Relaxed structures: Cs2AlF5

In Cs2AlF5, a fraction x of the F atoms was replaced by H. Every composition used one cell of 8 atoms with 5 of these sites, and the atoms and the lattice relaxed.

Cs2AlF5 (P4/mmm), relaxed in PBEsol (Quantum ESPRESSO):
{"group": "P4/mmm", "cell": {"a": 6.529, "c": 3.835}, "sites": [["Al", "1a", 0, 0, 0], ["Cs", "2e", 0, 0.5, 0.5], ["F", "1b", 0, 0, 0.5], ["F", "4j", 0.1951, 0.1951, 0]]}

Cs2AlF5 (P4/mmm), relaxed in LDA (SIESTA):
{"group": "P4/mmm", "cell": {"a": 6.293, "c": 3.734}, "sites": [["Al", "1a", 0, 0, 0], ["Cs", "2e", 0, 0.5, 0.5], ["F", "1b", 0, 0, 0.5], ["F", "4j", 0.2013, 0.2013, 0]]}

Cs2AlHF4 (P4/mmm), relaxed in PBEsol (Quantum ESPRESSO):
{"group": "P4/mmm", "cell": {"a": 6.555, "c": 3.76}, "sites": [["Al", "1a", 0, 0, 0], ["Cs", "2e", 0, 0.5, 0.5], ["F", "4j", 0.1949, 0.1949, 0], ["H", "1b", 0, 0, 0.5]]}

Cs2AlHF4 (P4/mmm), relaxed in r2SCAN (VASP):
{"group": "P4/mmm", "cell": {"a": 6.617, "c": 3.772}, "sites": [["Al", "1a", 0, 0, 0], ["Cs", "2e", 0, 0.5, 0.5], ["F", "4j", 0.1919, 0.1919, 0], ["H", "1b", 0, 0, 0.5]]}

Cs2AlHF4 (P4/mmm), relaxed in LDA (SIESTA):
{"group": "P4/mmm", "cell": {"a": 6.329, "c": 3.669}, "sites": [["Al", "1a", 0, 0, 0], ["Cs", "2e", 0, 0.5, 0.5], ["F", "4j", 0.201, 0.201, 0], ["H", "1b", 0, 0, 0.5]]}

Cs2AlH3F2 (Amm2), relaxed in PBEsol (Quantum ESPRESSO):
{"group": "Amm2", "cell": {"a": 3.912, "b": 8.961, "c": 9.025}, "sites": [["Al", "2a", 0, 0, 0.9965], ["Cs", "4e", 0.5, 0.2494, 0.2524], ["F", "2a", 0, 0, 0.1998], ["F", "2b", 0.5, 0, 0.9997], ["H", "2a", 0, 0, 0.8039], ["H", "4d", 0, 0.1917, 0.9976]]}

Cs2AlH3F2 (Amm2), relaxed in r2SCAN (VASP):
{"group": "Amm2", "cell": {"a": 3.919, "b": 9.069, "c": 9.195}, "sites": [["Al", "2a", 0, 0, 0.9964], ["Cs", "4e", 0.5, 0.2478, 0.2526], ["F", "2a", 0, 0, 0.1945], ["F", "2b", 0.5, 0, 0.0001], ["H", "2a", 0, 0, 0.809], ["H", "4d", 0, 0.1883, 0.9974]]}

Cs2AlH3F2 (Amm2), relaxed in LDA (SIESTA):
{"group": "Amm2", "cell": {"a": 3.852, "b": 8.62, "c": 8.786}, "sites": [["Al", "2a", 0, 0, 0.9953], ["Cs", "4e", 0.5, 0.2465, 0.2531], ["F", "2a", 0, 0, 0.204], ["F", "2b", 0.5, 0, 0.0005], ["H", "2a", 0, 0, 0.7982], ["H", "4d", 0, 0.1992, 0.9979]]}

Cs2AlH4F (P4/mmm), relaxed in PBEsol (Quantum ESPRESSO):
{"group": "P4/mmm", "cell": {"a": 6.284, "c": 3.921}, "sites": [["Al", "1a", 0, 0, 0], ["Cs", "2e", 0, 0.5, 0.5], ["F", "1b", 0, 0, 0.5], ["H", "4j", 0.1954, 0.1954, 0]]}

Cs2AlH4F (P4/mmm), relaxed in r2SCAN (VASP):
{"group": "P4/mmm", "cell": {"a": 6.4, "c": 3.935}, "sites": [["Al", "1a", 0, 0, 0], ["Cs", "2e", 0, 0.5, 0.5], ["F", "1b", 0, 0, 0.5], ["H", "4j", 0.1905, 0.1905, 0]]}

Cs2AlH4F (P4/mmm), relaxed in LDA (SIESTA):
{"group": "P4/mmm", "cell": {"a": 6.083, "c": 3.88}, "sites": [["Al", "1a", 0, 0, 0], ["Cs", "2e", 0, 0.5, 0.5], ["F", "1b", 0, 0, 0.5], ["H", "4j", 0.2017, 0.2017, 0]]}

Cs2AlH5 (P4/mmm), relaxed in PBEsol (Quantum ESPRESSO):
{"group": "P4/mmm", "cell": {"a": 6.273, "c": 3.829}, "sites": [["Al", "1a", 0, 0, 0], ["Cs", "2e", 0, 0.5, 0.5], ["H", "1b", 0, 0, 0.5], ["H", "4j", 0.1959, 0.1959, 0]]}

Cs2AlH5 (P4/mmm), relaxed in LDA (SIESTA):
{"group": "P4/mmm", "cell": {"a": 6.103, "c": 3.809}, "sites": [["Al", "1a", 0, 0, 0], ["Cs", "2e", 0, 0.5, 0.5], ["H", "1b", 0, 0, 0.5], ["H", "4j", 0.2016, 0.2016, 0]]}
